Relaxed structures: Mg2RhAu

Films of Mg2RhAu with (110) faces were cut to different thicknesses. Each has the bulk's composition, and bare surfaces. The in-plane lattice was held at the bulk's, and all atoms relaxed.

Mg2RhAu (Fm-3m), relaxed in r2SCAN+SOC:
{"group": "Fm-3m", "cell": {"a": 6.315}, "sites": [["Au", "4b", 0, 0, 0.5], ["Mg", "8c", 0.25, 0.25, 0.25], ["Rh", "4a", 0, 0, 0]]}

The (110) surface of Mg2RhAu (Fm-3m), 4.5 Å film, relaxed in r2SCAN:
8
Lattice="4.4716 0 0 0 6.3237 0 0 0 15.229" pbc="T T F"
Mg 0 1.649 6.289
Mg 0 4.675 6.289
Au 2.236 0 6.616
Rh 2.236 3.162 6.836
Rh 0 0 8.393
Au 0 3.162 8.613
Mg 2.236 1.513 8.94
Mg 2.236 4.811 8.94

The (110) surface of Mg2RhAu (Fm-3m), 4.5 Å film, relaxed in PBEsol:
8
Lattice="4.4588 0 0 0 6.3056 0 0 0 15.229" pbc="T T F"
Mg 0 1.644 6.27
Mg 0 4.662 6.27
Au 2.229 0 6.638
Rh 2.229 3.153 6.854
Rh 0 0 8.375
Au 0 3.153 8.591
Mg 2.229 1.509 8.959
Mg 2.229 4.797 8.959

The (110) surface of Mg2RhAu (Fm-3m), 4.5 Å film, relaxed in r2SCAN+SOC:
8
Lattice="4.4654 0 0 0 6.315 0 0 0 15.229" pbc="T T F"
Mg 0 1.64 6.285
Mg 0 4.675 6.285
Au 2.233 0 6.631
Rh 2.233 3.158 6.83
Rh 0 0 8.399
Au 0 3.158 8.598
Mg 2.233 1.518 8.944
Mg 2.233 4.797 8.944

The (110) surface of Mg2RhAu (Fm-3m), 6.7 Å film, relaxed in r2SCAN:
12
Lattice="4.4716 0 0 0 6.3237 0 0 0 17.458" pbc="T T F"
Mg 0 1.617 6.378
Mg 0 4.706 6.378
Au 2.236 0 6.565
Rh 2.236 3.162 6.648
Rh 0 0 8.729
Mg 2.236 1.585 8.729
Au 0 3.162 8.729
Mg 2.236 4.738 8.729
Rh 2.236 3.162 10.81
Au 2.236 0 10.893
Mg 0 1.617 11.08
Mg 0 4.706 11.08

The (110) surface of Mg2RhAu (Fm-3m), 6.7 Å film, relaxed in PBEsol:
12
Lattice="4.4588 0 0 0 6.3056 0 0 0 17.458" pbc="T T F"
Mg 0 1.614 6.371
Mg 0 4.692 6.371
Au 2.229 0 6.571
Rh 2.229 3.153 6.667
Rh 0 0 8.729
Mg 2.229 1.573 8.729
Au 0 3.153 8.729
Mg 2.229 4.733 8.729
Rh 2.229 3.153 10.791
Au 2.229 0 10.887
Mg 0 1.614 11.087
Mg 0 4.692 11.087

The (110) surface of Mg2RhAu (Fm-3m), 6.7 Å film, relaxed in r2SCAN+SOC:
12
Lattice="4.4654 0 0 0 6.315 0 0 0 17.458" pbc="T T F"
Mg 0 1.611 6.378
Mg 0 4.704 6.378
Au 2.233 0 6.578
Rh 2.233 3.158 6.65
Rh 0 0 8.729
Mg 2.233 1.584 8.729
Au 0 3.158 8.729
Mg 2.233 4.731 8.729
Rh 2.233 3.158 10.808
Au 2.233 0 10.88
Mg 0 1.611 11.08
Mg 0 4.704 11.08

The (110) surface of Mg2RhAu (Fm-3m), 8.9 Å film, relaxed in r2SCAN:
16
Lattice="4.4716 0 0 0 6.3237 0 0 0 19.687" pbc="T T F"
Mg 0 1.615 6.323
Mg 0 4.708 6.323
Au 2.236 0 6.598
Rh 2.236 3.162 6.678
Rh 0 0 8.655
Au 0 3.162 8.671
Mg 2.236 1.582 8.782
Mg 2.236 4.741 8.782
Mg 0 1.58 10.905
Mg 0 4.744 10.905
Au 2.236 0 11.016
Rh 2.236 3.162 11.032
Rh 0 0 13.009
Au 0 3.162 13.089
Mg 2.236 1.546 13.364
Mg 2.236 4.777 13.364

The (110) surface of Mg2RhAu (Fm-3m), 8.9 Å film, relaxed in PBEsol:
16
Lattice="4.4588 0 0 0 6.3056 0 0 0 19.687" pbc="T T F"
Mg 0 1.611 6.309
Mg 0 4.695 6.309
Au 2.229 0 6.62
Rh 2.229 3.153 6.704
Rh 0 0 8.636
Au 0 3.153 8.652
Mg 2.229 1.576 8.803
Mg 2.229 4.73 8.803
Mg 0 1.577 10.884
Mg 0 4.729 10.884
Au 2.229 0 11.035
Rh 2.229 3.153 11.051
Rh 0 0 12.983
Au 0 3.153 13.067
Mg 2.229 1.542 13.378
Mg 2.229 4.764 13.378

The (110) surface of Mg2RhAu (Fm-3m), 8.9 Å film, relaxed in r2SCAN+SOC:
16
Lattice="4.4654 0 0 0 6.315 0 0 0 19.687" pbc="T T F"
Mg 0 1.609 6.325
Mg 0 4.706 6.325
Au 2.233 0 6.612
Rh 2.233 3.158 6.682
Rh 0 0 8.652
Au 0 3.158 8.669
Mg 2.233 1.581 8.787
Mg 2.233 4.734 8.787
Mg 0 1.576 10.9
Mg 0 4.739 10.9
Au 2.233 0 11.018
Rh 2.233 3.158 11.035
Rh 0 0 13.005
Au 0 3.158 13.075
Mg 2.233 1.549 13.362
Mg 2.233 4.766 13.362
